Trigonal NiPdAu7 from first principles

This crystal was modelled from Pd2Au7 (P-31m) by replacing 50% of the Pd by Cu in an ordered pattern, then rearranging the Cu and Pd atoms into a pattern of space group P-31m, then replacing Cu by Ni.

How was it computed?
r2SCAN: meta-GGA DFT (VASP), gave the structure
PBEsol: plane-wave DFT (Quantum ESPRESSO), relaxed for itself
PET-OMat-S: machine-learned potential, relaxed for itself

Computing times, on virtual CPUs of a shared Intel Xeon server
Method | k-points | One run
r2SCAN (VASP) | 7×7×2 | not given
r2SCAN (GPAW) | 7×7×2 | 7.4 min on 8 CPUs
PBEsol (Quantum ESPRESSO) | 7×7×2 | not given
MS1 (VASP) | 7×7×2 | not given
PET-OMat-S | n/a | under 1 s on 1 CPU
One run is the wall time to compute the 18-atom cell from scratch, at fixed geometry with those k-points, plus any analysis of its bands, orbitals and charges, which differs between methods.

The properties listed below are for a state with no moment on Ni. The density of states is a broadened average over interpolated bands, and can be 20% or more from the value at the Fermi level itself.

Where are the atoms?
The crystal is trigonal (P-31m). Its primitive cell in fractional coordinates:
a, b, c = 4.99, 4.99, 13.799 Å; α, β, γ = 90°, 90°, 120°
Ni 0.3333 0.6667 0
Ni 0.6667 0.3333 0
Pd 0.3333 0.6667 0.5
Pd 0.6667 0.3333 0.5
Au 0 0 0
Au 0 0 0.5
Au 0.3441 0 0.1566
Au 0.3348 0 0.6682
Au 0.6652 0 0.3318
Au 0.6559 0 0.8434
Au 0 0.3441 0.1566
Au 0 0.3348 0.6682
Au 0 0.6652 0.3318
Au 0 0.6559 0.8434
Au 0.6559 0.6559 0.1566
Au 0.6652 0.6652 0.6682
Au 0.3348 0.3348 0.3318
Au 0.3441 0.3441 0.8434

What does the calculation predict?
Property | Method and value
Formation energy (eV/atom) | r2SCAN gives 0.017, PBEsol gives 0.013, PET-OMat-S gives −0.003
Volume per atom (Å³) | r2SCAN gives 16.53, PBEsol gives 16.01, PET-OMat-S gives 16.88
Bulk modulus (GPa) | PET-OMat-S gives 143
Density of states within 0.4 eV of E_F (states/eV per atom) | r2SCAN gives 0.53, PBEsol gives 0.56

It has no band gap in r2SCAN, and the states at the Fermi level are mainly Ni d and Au d.

What is known of its stability?
At 0 K, PET-OMat-S finds no imaginary vibration in a supercell of 72 atoms.